Relaxed structures: ZrS2

In ZrS2, every Zr atom was replaced by Ti or Hf. Each began in the structure of ZrS2, and the atoms and the lattice relaxed within its symmetry.

TiS2 (P-3m1), held on the lattice of ZrS2, relaxed in PBE+D3(BJ) (VASP):
{"group": "P-3m1", "cell": {"a": 3.634, "c": 5.717}, "sites": [["S", "2d", "1/3", "2/3", 0.2313], ["Ti", "1a", 0, 0, 0]]}
